Relaxed structures: Ge2SSe

In Ge2SSe, a fraction x of the Se atoms was replaced by Te. Every composition used one cell of 16 atoms with 4 of these sites, and the atoms and the lattice relaxed.

Ge2STe (Pmc21), relaxed in rev-vdW-DF2 (VASP):
{"group": "Pmc2_1", "cell": {"a": 3.955, "b": 4.472, "c": 11.161}, "sites": [["Ge", "2a", 0, 0.0959, 0.6184], ["Ge", "2b", 0.5, 0.3051, 0.366], ["S", "2b", 0.5, 0.2479, 0.1516], ["Te", "2a", 0, 0.2622, 0.8641]]}
